Crystal record: V4FeGe3 (I4/mcm)

The starting structure is a calculated one from the Alexandria database (agm006094906).

How was it computed?
The geometry is from r2SCAN (our DFT code, 500 eV cutoff) under symmetry constraints. Single-point runs followed with BEEF-vdW (VASP). Values from PBEsol (our DFT code) and the machine-learned potential MACE-MPA-0 follow a separate relaxation.

Computing times, on virtual CPUs of a shared AMD EPYC server
Method | k-points | One run
r2SCAN (our DFT code) | 8×8×8 | 2.6 min on 2 CPUs
r2SCAN (VASP) | 8×8×8 | not given
PBEsol (our DFT code) | 8×8×8 | 1.8 min on 6 CPUs
BEEF-vdW (VASP) | 8×8×8 | not given
r2SCAN+rVV10 (our DFT code) | 8×8×8 | 2.2 min on 2 CPUs
MACE-MPA-0 | n/a | under 1 s on 1 CPU
One run is the wall time to compute the 16-atom cell from scratch, at fixed geometry with those k-points, plus any analysis of its bands, orbitals and charges, which differs between methods.

r2SCAN tends to overstate a metal's moments. BEEF-vdW is a GGA with nonlocal correlation for dispersion forces, fitted with surface chemistry in mind. The density of states is a broadened average over interpolated bands, and can be 20% or more from the value at the Fermi level itself. The spins were started parallel, and another order may lie lower.

Where are the atoms?
{"space_group": "I4/mcm (No. 140)", "abc_angstrom": [9.49, 9.49, 4.774], "angles": [90, 90, 90], "sites": [["V", "16k", 0.0786, 0.2258, 0], ["Fe", "4b", 0, 0.5, 0.25], ["Ge", "4a", 0, 0, 0.25], ["Ge", "8h", 0.3378, 0.1622, 0]]}

What does the calculation predict?
Property | r2SCAN | PBEsol | MACE-MPA-0 | BEEF-vdW
Formation energy (eV/atom) | −0.330 | −0.376 | −0.311 | n/a
Spin moment per atom (μB) | 0.36 | 0.24 | n/a | 0.28
Volume per atom (Å³) | 13.44 | 13.06 | 13.37 | n/a
Bulk modulus (GPa) | n/a | 192 | 183 | n/a
Density of states within 0.4 eV of E_F (states/eV per atom) | 0.70 | 0.87 | n/a | 0.88
Shear modulus (GPa) | n/a | 105 | 83 | n/a
Debye temperature from elasticity (K) | n/a | 524 | 470 | n/a
Highest phonon at Γ (cm⁻¹) | n/a | 392 | 350 | n/a

It has no band gap in r2SCAN, and the states at the Fermi level are mainly V d.

What is known of its stability?
At 0 K, PBEsol finds no imaginary vibration at the zone centre.